Trigonal CaRuCu2 from first principles

This crystal was built from BaNiCu2 (R3m) by replacing Ba by Ca, then replacing Ni by Ru.

Method
The geometry is from r2SCAN (our DFT code, 500 eV cutoff) under symmetry constraints. Single-point runs followed with PBEsol+SOC (VASP). Values from the hybrid HSE06 (our DFT code) and PBEsol (our DFT code) follow a separate relaxation.

Computing times, on virtual CPUs of a shared AMD EPYC server
Method | k-points | One run
r2SCAN (our DFT code) | 11×11×11 | 81 s on 1 CPU
PBEsol (our DFT code) | 11×11×11 | 52 s on 1 CPU
PBEsol+SOC (VASP) | 11×11×11 | not given
r2SCAN+rVV10 (our DFT code) | 11×11×11 | 37 s on 1 CPU
HISS (our DFT code) | 9×9×9 | 64 s on 6 CPUs
HSE06 (our DFT code) | 9×9×9 | 50 s on 6 CPUs
RPA@r2SCAN (VASP) | n/a | not given
One run is the wall time to compute the 4-atom cell from scratch, at fixed geometry with those k-points, plus any analysis of its bands, orbitals and charges, which differs between methods. The RPA's time for a cell covers about twenty starts of its program, on the primitive cell and several k-meshes, which count as one run.

The Fermi velocity is from interpolated bands, which at times puts it 10 to 20% too low. HSE06 tends to make a metal's bands too wide and its moments too large, so a GGA is often nearer to measurement. The density of states is a broadened average over interpolated bands, and can be 20% or more from the value at the Fermi level itself.

Structure
The crystal is trigonal (R3m). Its primitive cell in fractional coordinates:
a, b, c = 4.2, 4.2, 5.495 Å; α, β, γ = 112.47°, 112.47°, 60°
Ru 0.8141 0.8141 0.4423
Cu 0.4924 0.4924 0.4772
Cu 0.1899 0.1899 0.5698
Ca 0.001 0.001 0.0029

Stability
At 0 K, r2SCAN finds no imaginary vibration at the zone centre. In r2SCAN it is unstable against its elements. The RPA's numerical error is about 5 meV per atom in a crystal with a clear gap and 15 in one without, or at times three times that, so it doesn't resolve smaller differences. In RPA@r2SCAN (VASP), at the r2SCAN geometry, this crystal's formation energy from the elements is 0.244 eV/atom.

Properties
Property | r2SCAN | HSE06 | PBEsol | PBEsol+SOC
Formation energy (eV/atom) | 0.166 | 0.225 | 0.224 | n/a
Volume per atom (Å³) | 18.83 | 19.03 | 18.45 | n/a
Bulk modulus (GPa) | n/a | n/a | 77 | n/a
Density of states at E_F (states/eV per atom) | 0.65 | 0.40 | 0.73 | 0.75
Shear modulus (GPa) | n/a | n/a | 33 | n/a
Highest phonon at Γ (cm⁻¹) | 261 | 242 | 263 | n/a
Mean Fermi velocity (10⁵ m/s) | 2.6 | 4.3 | 2.4 | n/a

It has no band gap in r2SCAN, and the states at the Fermi level are mainly Ru d and Cu d. It has none in HISS or HSE06 either.